Relaxed structures: Th2SiGe

Films of Th2SiGe with (010) faces were cut to different thicknesses. Each has the bulk's composition, and bare surfaces. Indices refer to the conventional cell of the ordered crystal (Pmc21). The in-plane lattice was held at the bulk's, and all atoms relaxed.

The (010) surface of Th2SiGe (Pmc21), 17.6 Å film, relaxed in r2SCAN+rVV10:
24
Lattice="7.9016 0 0 0 4.2508 0 0 0 29.264" pbc="T T F"
Ge 3.752 0 6.543
Th 1.48 2.125 6.643
Th 6.526 0 7.975
Si 4.205 2.125 8.029
Si 0.308 2.125 9.314
Th 2.458 0 9.444
Th 5.35 2.125 10.904
Ge 7.557 0 11.019
Ge 3.614 0 12.329
Th 1.415 2.125 12.413
Th 6.464 0 13.921
Si 4.281 2.125 13.986
Th 2.513 0 15.343
Si 0.33 2.125 15.278
Ge 7.565 0 16.935
Th 5.366 2.125 16.851
Ge 3.606 0 18.245
Th 1.399 2.125 18.36
Th 6.408 0 19.82
Si 4.259 2.125 19.95
Si 0.254 2.125 21.235
Th 2.575 0 21.289
Th 5.431 2.125 22.621
Ge 7.703 0 22.721
